Crystal record: NiCuSn3 (P3m1)

This crystal was built from NiCuAl3 (P3m1; itself made from Cu2Al3 by substitution) by replacing Al by Sn.

We optimised the atoms and lattice with plane-wave PBE in VASP, keeping the symmetry. For comparison we relaxed it with the machine-learned potential PET-OMat-S.

Computing times, on virtual CPUs of a shared server
Method | k-points | One run
PBE (VASP) | 11×11×8 | not given
r2SCAN (GPAW) | 11×11×8 | 2.9 min on 8 CPUs
PET-OMat-S | n/a | under 1 s on 1 CPU
One run is the wall time to compute the 5-atom cell from scratch, at fixed geometry with those k-points, plus any analysis of its bands, orbitals and charges, which differs between methods.

A machine-learned potential finds that this structure, once disturbed, distorts and gains at least 60 meV per atom. The properties listed below are for a state with no moment on Ni. The plasma energy is the unscreened one, from the bands' slopes on the Fermi surface, which was sampled on a fine grid of its own, and not on the k-mesh. It is not the plasmon's energy, which is shifted by transitions between bands. Among metals that have been measured, Drude fits to optical data mostly come within 10% of such values for simple and noble metals. They are up to about 40% lower for transition metals and their compounds, and lower still for strongly correlated ones. The mean over directions is a root mean square. The product ρλ of resistivity and mean free path follows from the Fermi surface alone, which was sampled on a fine grid of its own, and not on the k-mesh. It assumes one mean free path λ for all electrons, and gives neither ρ nor λ by itself. The smaller it is, the less resistivity a thin film's or wire's surfaces add. As a guide to real films it is rough: among metals that have been measured, fits to resistivity against thickness match it for some, and are larger for most, at times tenfold. The mean over directions is a harmonic one.

The crystal is trigonal (P3m1). Its primitive cell in extended XYZ format, in Å:
5
Lattice="4.3433 0 0 -2.1716 3.7614 0 0 0 6.358" pbc="T T T"
Sn 0 0 0.075
Sn 0 2.508 2.114
Sn 2.172 1.254 4.084
Ni 2.172 1.254 1.339
Cu 0 2.508 5.104

At 0 K, PET-OMat-S finds it unstable, with imaginary vibration in a supercell of 40 atoms (down to 44i cm⁻¹).

Formation energy (eV/atom): PBE gives 0.016, PET-OMat-S gives 0.015
Volume per atom (Å³): PBE gives 20.77, PET-OMat-S gives 20.64
Drude plasma energy (mean over directions), in eV: PBE gives 6.94
Resistivity times mean free path, ρλ (mean over directions), in 10⁻¹⁶ Ω m²: PBE gives 9.5

It has no band gap in PBE, and the states at the Fermi level are mainly Ni d and Sn p. Local-orbital BLYP in the program SIESTA disagrees on the formation energy, giving 0.232 eV/atom.